Relaxed structures: Al4P2AsSb

In Al4P2AsSb, every Al atom was replaced by Ga or In. Each began in the structure of Al4P2AsSb, and the atoms and the lattice relaxed within its symmetry.

Al4P2AsSb (I-4), relaxed in LDA (Quantum ESPRESSO):
{"group": "I-4", "cell": {"a": 5.652, "c": 11.252}, "sites": [["Al", "8g", 0.2254, 0.2378, 0.1296], ["As", "2d", 0, 0.5, 0.75], ["P", "2a", 0, 0, 0], ["P", "2c", 0, 0.5, 0.25], ["Sb", "2b", 0, 0, 0.5]]}

Ga4P2AsSb (I-4), relaxed in r2SCAN (VASP):
{"group": "I-4", "cell": {"a": 5.678, "c": 11.302}, "sites": [["As", "2d", 0, 0.5, 0.75], ["Ga", "8g", 0.2255, 0.2385, 0.1291], ["P", "2a", 0, 0, 0], ["P", "2c", 0, 0.5, 0.25], ["Sb", "2b", 0, 0, 0.5]]}

Ga4P2AsSb (I-4), relaxed in LDA (Quantum ESPRESSO):
{"group": "I-4", "cell": {"a": 5.612, "c": 11.172}, "sites": [["As", "2d", 0, 0.5, 0.75], ["Ga", "8g", 0.2251, 0.2386, 0.1291], ["P", "2a", 0, 0, 0], ["P", "2c", 0, 0.5, 0.25], ["Sb", "2b", 0, 0, 0.5]]}

In4P2AsSb (I-4), relaxed in LDA (Quantum ESPRESSO):
{"group": "I-4", "cell": {"a": 6.023, "c": 11.99}, "sites": [["As", "2d", 0, 0.5, 0.75], ["In", "8g", 0.2278, 0.2394, 0.1291], ["P", "2a", 0, 0, 0], ["P", "2c", 0, 0.5, 0.25], ["Sb", "2b", 0, 0, 0.5]]}

Ga4P2AsSb (I-4), held on the lattice of Al4P2AsSb, relaxed in r2SCAN (VASP):
{"group": "I-4", "cell": {"a": 5.702, "c": 11.354}, "sites": [["As", "2d", 0, 0.5, 0.75], ["Ga", "8g", 0.2256, 0.2386, 0.1291], ["P", "2a", 0, 0, 0], ["P", "2c", 0, 0.5, 0.25], ["Sb", "2b", 0, 0, 0.5]]}

Ga4P2AsSb (I-4), held on the lattice of Al4P2AsSb, relaxed in PBEsol (VASP):
{"group": "I-4", "cell": {"a": 5.699, "c": 11.341}, "sites": [["As", "2d", 0, 0.5, 0.75], ["Ga", "8g", 0.2249, 0.2386, 0.1291], ["P", "2a", 0, 0, 0], ["P", "2c", 0, 0.5, 0.25], ["Sb", "2b", 0, 0, 0.5]]}

Ga4P2AsSb (I-4), held on the lattice of Al4P2AsSb, relaxed in LDA (Quantum ESPRESSO):
{"group": "I-4", "cell": {"a": 5.652, "c": 11.252}, "sites": [["As", "2d", 0, 0.5, 0.75], ["Ga", "8g", 0.2253, 0.2388, 0.1291], ["P", "2a", 0, 0, 0], ["P", "2c", 0, 0.5, 0.25], ["Sb", "2b", 0, 0, 0.5]]}
